Relaxed structures: NaMgAs

A uniaxial stress strained NaMgAs along [001]. Positive strain is tensile. The atoms and the rest of the lattice relaxed, so that the only stress is the imposed one.

NaMgAs (P4/nmm), relaxed in PBE (VASP):
{"group": "P4/nmm", "origin": 2, "cell": {"a": 4.419, "c": 7.175}, "sites": [["As", "2c", 0.25, 0.25, 0.2173], ["Mg", "2a", 0.25, 0.75, 0], ["Na", "2c", 0.25, 0.25, 0.634]]}

NaMgAs (P4/nmm), -1.5% uniaxial strain along [001], relaxed in PBE (VASP):
{"group": "P4/nmm", "origin": 2, "cell": {"a": 4.436, "c": 7.067}, "sites": [["As", "2c", 0.25, 0.25, 0.2176], ["Mg", "2a", 0.25, 0.75, 0], ["Na", "2c", 0.25, 0.25, 0.6345]]}

NaMgAs (P4/nmm), -0.75% uniaxial strain along [001], relaxed in PBE (VASP):
{"group": "P4/nmm", "origin": 2, "cell": {"a": 4.427, "c": 7.121}, "sites": [["As", "2c", 0.25, 0.25, 0.2175], ["Mg", "2a", 0.25, 0.75, 0], ["Na", "2c", 0.25, 0.25, 0.6342]]}

NaMgAs (P4/nmm), +0.75% uniaxial strain along [001], relaxed in PBE (VASP):
{"group": "P4/nmm", "origin": 2, "cell": {"a": 4.412, "c": 7.229}, "sites": [["As", "2c", 0.25, 0.25, 0.217], ["Mg", "2a", 0.25, 0.75, 0], ["Na", "2c", 0.25, 0.25, 0.6339]]}

NaMgAs (P4/nmm), +1.5% uniaxial strain along [001], relaxed in PBE (VASP):
{"group": "P4/nmm", "origin": 2, "cell": {"a": 4.405, "c": 7.283}, "sites": [["As", "2c", 0.25, 0.25, 0.2167], ["Mg", "2a", 0.25, 0.75, 0], ["Na", "2c", 0.25, 0.25, 0.6339]]}

NaMgAs (P4/nmm), +1.5% uniaxial strain along [001], other dimensions held, relaxed in PBE (VASP):
{"group": "P4/nmm", "origin": 2, "cell": {"a": 4.419, "c": 7.283}, "sites": [["As", "2c", 0.25, 0.25, 0.2161], ["Mg", "2a", 0.25, 0.75, 0], ["Na", "2c", 0.25, 0.25, 0.6338]]}
